Relaxed structures: Y2FePt3Si4

In Y2FePt3Si4, one Si atom in 12 (site 1 of 3) was replaced by Ga or In. All runs used one cell of 30 atoms, in which the atoms and the lattice relaxed.

Y2FePt3Si4 (C222), relaxed in HSE12s:
{"group": "C222", "cell": {"a": 5.755, "b": 5.76, "c": 9.889}, "sites": [["Fe", "2a", 0, 0, 0], ["Pt", "2b", 0, 0.5, 0], ["Pt", "4k", 0.25, 0.25, 0.3708], ["Si", "2c", 0, 0.5, 0.5], ["Si", "2d", 0, 0, 0.5], ["Si", "4k", 0.25, 0.25, 0.1253], ["Y", "4k", 0.25, 0.25, 0.7576]]}

Ga substituting for Si (site 1 of 3) in Y2FePt3Si4 (C222), 1 in 12, relaxed in r2SCAN:
{"group": "C222", "cell": {"a": 5.747, "b": 17.235, "c": 10.052}, "sites": [["Fe", "2b", 0, 0.5, 0], ["Fe", "4g", 0, 0.1668, 0], ["Ga", "2d", 0, 0, 0.5], ["Pt", "2a", 0, 0, 0], ["Pt", "4g", 0, 0.3331, 0], ["Pt", "4k", 0.25, 0.25, 0.632], ["Pt", "8l", 0.2417, 0.4143, 0.3642], ["Si", "2c", 0, 0.5, 0.5], ["Si", "4h", 0, 0.1656, 0.5], ["Si", "4h", 0, 0.3322, 0.5], ["Si", "4k", 0.25, 0.25, 0.8735], ["Si", "8l", 0.2496, 0.4166, 0.1252], ["Y", "4k", 0.25, 0.25, 0.2445], ["Y", "8l", 0.2473, 0.0831, 0.755]]}

Ga substituting for Si (site 1 of 3) in Y2FePt3Si4 (C222), 1 in 12, relaxed in PBEsol:
{"group": "C222", "cell": {"a": 5.716, "b": 17.148, "c": 10.004}, "sites": [["Fe", "2b", 0, 0.5, 0], ["Fe", "4g", 0, 0.1668, 0], ["Ga", "2d", 0, 0, 0.5], ["Pt", "2a", 0, 0, 0], ["Pt", "4g", 0, 0.3331, 0], ["Pt", "4k", 0.25, 0.25, 0.6322], ["Pt", "8l", 0.2416, 0.4143, 0.3639], ["Si", "2c", 0, 0.5, 0.5], ["Si", "4h", 0, 0.1655, 0.5], ["Si", "4h", 0, 0.3322, 0.5], ["Si", "4k", 0.25, 0.25, 0.8729], ["Si", "8l", 0.2496, 0.4166, 0.1256], ["Y", "4k", 0.25, 0.25, 0.2452], ["Y", "8l", 0.247, 0.0831, 0.7546]]}

Ga substituting for Si (site 1 of 3) in Y2FePt3Si4 (C222), 1 in 12, relaxed in HSE06:
{"group": "C222", "cell": {"a": 5.752, "b": 17.243, "c": 9.979}, "sites": [["Fe", "2b", 0, 0.5, 0], ["Fe", "4g", 0, 0.1669, 0], ["Ga", "2d", 0, 0, 0.5], ["Pt", "2a", 0, 0, 0], ["Pt", "4g", 0, 0.3332, 0], ["Pt", "4k", 0.25, 0.25, 0.6314], ["Pt", "8l", 0.2414, 0.4142, 0.3646], ["Si", "2c", 0, 0.5, 0.5], ["Si", "4h", 0, 0.1657, 0.5], ["Si", "4h", 0, 0.3321, 0.5], ["Si", "4k", 0.25, 0.25, 0.8749], ["Si", "8l", 0.2498, 0.4165, 0.1238], ["Y", "4k", 0.25, 0.25, 0.2437], ["Y", "8l", 0.2475, 0.0832, 0.7562]]}

Ga substituting for Si (site 1 of 3) in Y2FePt3Si4 (C222), 1 in 12, relaxed in HSE12s:
{"group": "C222", "cell": {"a": 5.761, "b": 17.269, "c": 9.941}, "sites": [["Fe", "2b", 0, 0.5, 0], ["Fe", "4g", 0, 0.1668, 0], ["Ga", "2d", 0, 0, 0.5], ["Pt", "2a", 0, 0, 0], ["Pt", "4g", 0, 0.3333, 0], ["Pt", "4k", 0.25, 0.25, 0.6305], ["Pt", "8l", 0.2413, 0.414, 0.3661], ["Si", "2c", 0, 0.5, 0.5], ["Si", "4h", 0, 0.1658, 0.5], ["Si", "4h", 0, 0.3318, 0.5], ["Si", "4k", 0.25, 0.25, 0.8747], ["Si", "8l", 0.2496, 0.4166, 0.1243], ["Y", "4k", 0.25, 0.25, 0.2415], ["Y", "8l", 0.2479, 0.0832, 0.7585]]}

In substituting for Si (site 1 of 3) in Y2FePt3Si4 (C222), 1 in 12, relaxed in r2SCAN:
{"group": "C222", "cell": {"a": 5.755, "b": 17.265, "c": 10.164}, "sites": [["Fe", "2b", 0, 0.5, 0], ["Fe", "4g", 0, 0.1671, 0], ["In", "2d", 0, 0, 0.5], ["Pt", "2a", 0, 0, 0], ["Pt", "4g", 0, 0.3329, 0], ["Pt", "4k", 0.25, 0.25, 0.6345], ["Pt", "8l", 0.2302, 0.4106, 0.3585], ["Si", "2c", 0, 0.5, 0.5], ["Si", "4h", 0, 0.1672, 0.5], ["Si", "4h", 0, 0.3302, 0.5], ["Si", "4k", 0.25, 0.25, 0.874], ["Si", "8l", 0.2493, 0.4164, 0.1234], ["Y", "4k", 0.25, 0.25, 0.2413], ["Y", "8l", 0.2463, 0.0836, 0.7597]]}

In substituting for Si (site 1 of 3) in Y2FePt3Si4 (C222), 1 in 12, relaxed in PBEsol:
{"group": "C222", "cell": {"a": 5.72, "b": 17.165, "c": 10.126}, "sites": [["Fe", "2b", 0, 0.5, 0], ["Fe", "4g", 0, 0.1672, 0], ["In", "2d", 0, 0, 0.5], ["Pt", "2a", 0, 0, 0], ["Pt", "4g", 0, 0.3327, 0], ["Pt", "4k", 0.25, 0.25, 0.6348], ["Pt", "8l", 0.2299, 0.4107, 0.358], ["Si", "2c", 0, 0.5, 0.5], ["Si", "4h", 0, 0.1669, 0.5], ["Si", "4h", 0, 0.3303, 0.5], ["Si", "4k", 0.25, 0.25, 0.8732], ["Si", "8l", 0.2492, 0.4164, 0.1238], ["Y", "4k", 0.25, 0.25, 0.242], ["Y", "8l", 0.2455, 0.0835, 0.7594]]}

In substituting for Si (site 1 of 3) in Y2FePt3Si4 (C222), 1 in 12, relaxed in HSE06:
{"group": "C222", "cell": {"a": 5.759, "b": 17.263, "c": 10.099}, "sites": [["Fe", "2b", 0, 0.5, 0], ["Fe", "4g", 0, 0.1671, 0], ["In", "2d", 0, 0, 0.5], ["Pt", "2a", 0, 0, 0], ["Pt", "4g", 0, 0.3329, 0], ["Pt", "4k", 0.25, 0.25, 0.6339], ["Pt", "8l", 0.2296, 0.4105, 0.3589], ["Si", "2c", 0, 0.5, 0.5], ["Si", "4h", 0, 0.1671, 0.5], ["Si", "4h", 0, 0.33, 0.5], ["Si", "4k", 0.25, 0.25, 0.8753], ["Si", "8l", 0.2495, 0.4164, 0.1222], ["Y", "4k", 0.25, 0.25, 0.2402], ["Y", "8l", 0.246, 0.0836, 0.7612]]}

In substituting for Si (site 1 of 3) in Y2FePt3Si4 (C222), 1 in 12, relaxed in HSE12s:
{"group": "C222", "cell": {"a": 5.768, "b": 17.294, "c": 10.06}, "sites": [["Fe", "2b", 0, 0.5, 0], ["Fe", "4g", 0, 0.1669, 0], ["In", "2d", 0, 0, 0.5], ["Pt", "2a", 0, 0, 0], ["Pt", "4g", 0, 0.333, 0], ["Pt", "4k", 0.25, 0.25, 0.6333], ["Pt", "8l", 0.2298, 0.4101, 0.3608], ["Si", "2c", 0, 0.5, 0.5], ["Si", "4h", 0, 0.1674, 0.5], ["Si", "4h", 0, 0.3293, 0.5], ["Si", "4k", 0.25, 0.25, 0.8753], ["Si", "8l", 0.249, 0.4166, 0.123], ["Y", "4k", 0.25, 0.25, 0.2379], ["Y", "8l", 0.2469, 0.0835, 0.7635]]}
